Ta2SiN (P4/mmm)

Ta2SiN was derived from Nb2CN (P4/mmm; itself made from NbN by substitution) by replacing C by Si, then replacing Nb by Ta.

PBE: plane-wave DFT (GPAW), gave the structure
PET-OMat-S: machine-learned potential, relaxed for itself
PBEsol: plane-wave DFT (VASP), relaxed for itself

Computing times, on virtual CPUs of a shared server
Method | k-points | One run
PBE (GPAW) | 11×11×8 | 2.3 min on 2 CPUs
PBEsol (VASP) | 11×11×8 | not given
TPSS (VASP) | 11×11×8 | not given
PET-OMat-S | n/a | under 1 s on 1 CPU
One run is the wall time to compute the 4-atom cell from scratch, at fixed geometry with those k-points, plus any analysis of its bands, orbitals and charges, which differs between methods.

A machine-learned potential finds that this structure, once disturbed, distorts and gains at least 460 meV per atom. The density of states is a broadened average over interpolated bands, and can be 20% or more from the value at the Fermi level itself. The Fermi velocity is from interpolated bands, which at times puts it 10 to 20% too low.

data_Ta2SiN
_symmetry_space_group_name_H-M 'P4/mmm'
_symmetry_Int_Tables_number 123
_cell_length_a 3.393
_cell_length_b 3.393
_cell_length_c 4.875
_cell_angle_alpha 90
_cell_angle_beta 90
_cell_angle_gamma 90
loop_
_atom_site_label
_atom_site_fract_x
_atom_site_fract_y
_atom_site_fract_z
Si1 0.5 0.5 0.5
N1 0 0 0
Ta1 0 0 0.5
Ta2 0.5 0.5 0

At 0 K, PET-OMat-S finds it unstable, with imaginary vibration at the zone centre (down to 187i cm⁻¹).

Property | Method and value
Formation energy (eV/atom) | PBE gives 0.013, PET-OMat-S gives −0.055
Volume per atom (Å³) | PBE gives 14.03, PET-OMat-S gives 14.05, PBEsol gives 13.60
Bulk modulus (GPa) | PET-OMat-S gives 236
Density of states at E_F (states/eV per atom) | PBE gives 0.53, PBEsol gives 0.51
Mean Fermi velocity (10⁵ m/s) | PBE gives 6.3, PBEsol gives 6.5

It has no band gap in PBE, and the states at the Fermi level are mainly Ta d.